Relaxed structures: TiSiO4

The amount of N in TiSiO4 was varied, by putting it in place of one O atom (next to 1 Si and 1 Ti) in cells of 36 and 12 atoms. In each cell the atoms and the lattice relaxed.

TiSiO4 (P321), relaxed in PBEsol (GPAW):
{"group": "P321", "cell": {"a": 5.273, "c": 9.305}, "sites": [["O", "2d", "1/3", "2/3", 0.2322], ["O", "3e", 0, 0.5461, 0], ["O", "3f", 0, 0.6302, 0.5], ["Si", "2d", "1/3", "2/3", 0.0568], ["Ti", "2d", "1/3", "2/3", 0.4264]]}

N substituting for O (next to 1 Si and 1 Ti) in TiSiO4 (P321), 4.17% N, spin-polarized, relaxed in PBEsol (GPAW):
{"group": "P3", "cell": {"a": 9.13, "c": 9.348}, "sites": [["N", "1b", "1/3", "2/3", 0.2345], ["O", "1a", 0, 0, 0.2323], ["O", "1c", "2/3", "1/3", 0.2318], ["O", "3d", 0.0319, 0.1826, 0.0013], ["O", "3d", 0.0865, 0.2098, 0.4995], ["O", "3d", 0.1208, 0.5419, 0.5051], ["O", "3d", 0.1508, 0.5158, 0.9939], ["O", "3d", 0.3319, 0.0052, 0.7678], ["O", "3d", 0.4565, 0.2118, 0.4985], ["O", "3d", 0.4841, 0.1827, 0.0008], ["Si", "1a", 0, 0, 0.0579], ["Si", "1b", "1/3", "2/3", 0.0514], ["Si", "1c", "2/3", "1/3", 0.0574], ["Si", "3d", 0.3328, 0.0018, 0.9421], ["Ti", "1a", 0, 0, 0.4258], ["Ti", "1b", "1/3", "2/3", 0.4346], ["Ti", "1c", "2/3", "1/3", 0.4252], ["Ti", "3d", 0.3331, 0.0028, 0.5741]]}

N substituting for O (next to 1 Si and 1 Ti) in TiSiO4 (P321), 12.5% N, spin-polarized, relaxed in PBEsol (GPAW):
12
Lattice="5.3232 0 0 -2.6616 4.61 0 0 0 9.4262" pbc="T T T"
O 2.763 0.001 0.038
O 1.28 2.217 0.038
O 3.941 2.393 0.038
Si 0 3.073 0.568
O 0 3.073 2.195
Ti 0 3.073 4.011
O 0.983 1.721 4.684
O -1.662 2.898 4.684
O 0.679 4.601 4.684
Ti 2.662 1.537 5.34
N 2.662 1.537 7.214
Si 2.662 1.537 8.923
